Hexagonal HfAuAl from first principles

This crystal was derived from HfAuAl (F-43m) by relaxing it anew from a structure of space group P-6m2.

r2SCAN: meta-GGA DFT (VASP), gave the structure
HSE06: hybrid DFT (VASP), relaxed for itself
PBEsol: plane-wave DFT (Quantum ESPRESSO), relaxed for itself
RPA@r2SCAN: random-phase approximation (VASP), at the r2SCAN geometry

Computing times, on virtual CPUs of a shared Intel Xeon server
Method | k-points | One run
r2SCAN (VASP) | 10×10×12 | not given
r2SCAN (GPAW) | 10×10×12 | 2 min on 2 CPUs
PBEsol (Quantum ESPRESSO) | 10×10×12 | not given
v2-sregTM (VASP) | 10×10×12 | not given
SCAN (GPAW) | 10×10×12 | 2 min on 2 CPUs
HSE12s (VASP) | 6×6×7 | not given
HSE06 (VASP) | 10×10×12 | not given
RPA@r2SCAN (VASP) | n/a | not given
One run is the wall time to compute the 3-atom cell from scratch, at fixed geometry with those k-points, plus any analysis of its bands, orbitals and charges, which differs between methods. HSE06 (VASP) takes its exact exchange from every second k-point along each axis. The RPA's time for a cell covers about twenty starts of its program, on the primitive cell and several k-meshes, which count as one run.

The RPA's numerical error is about 5 meV per atom in a crystal with a clear gap and 15 in one without, or at times three times that, so it doesn't resolve smaller differences. The Fermi velocity is from interpolated bands, which at times puts it 10 to 20% too low. HSE06 tends to make a metal's bands too wide and its moments too large, so a GGA is often nearer to measurement. The density of states is a broadened average over interpolated bands, and can be 20% or more from the value at the Fermi level itself.

Property | Method and value
Formation energy (eV/atom) | r2SCAN gives −0.609, HSE06 gives −0.595, PBEsol gives −0.587, RPA@r2SCAN gives −0.521
Volume per atom (Å³) | r2SCAN gives 17.91, HSE06 gives 17.92, PBEsol gives 17.66
Density of states at E_F (states/eV per atom) | r2SCAN gives 0.44, HSE06 gives 0.35, PBEsol gives 0.51
Mean Fermi velocity (10⁵ m/s) | r2SCAN gives 5.6, HSE06 gives 7.0, PBEsol gives 4.9

It has no band gap in r2SCAN, and the states at the Fermi level are mainly Hf d. It has none in HSE06 either.

At 0 K, the machine-learned potential PET-MAD-S 1.6 finds it unstable, with imaginary vibration in a supercell of 48 atoms (down to 43i cm⁻¹). In r2SCAN another structure, of space group F-43m, lies 9 meV/atom lower. In RPA@r2SCAN (VASP), at the r2SCAN geometry, another structure, of space group F-43m, lies 11 meV/atom higher. Between two structures, the frozen 4f shell of Hf can add up to 5 meV per atom for each 1% by which their volumes differ.

The crystal is hexagonal (P-6m2). Its primitive cell in POSCAR format:
HfAuAl
1.0
4.4111 0 0
-2.2055 3.8201 0
0 0 3.1884
Al Hf Au
1 1 1
Direct
0.6667 0.3333 0.5
0 0 0
0.3333 0.6667 0.5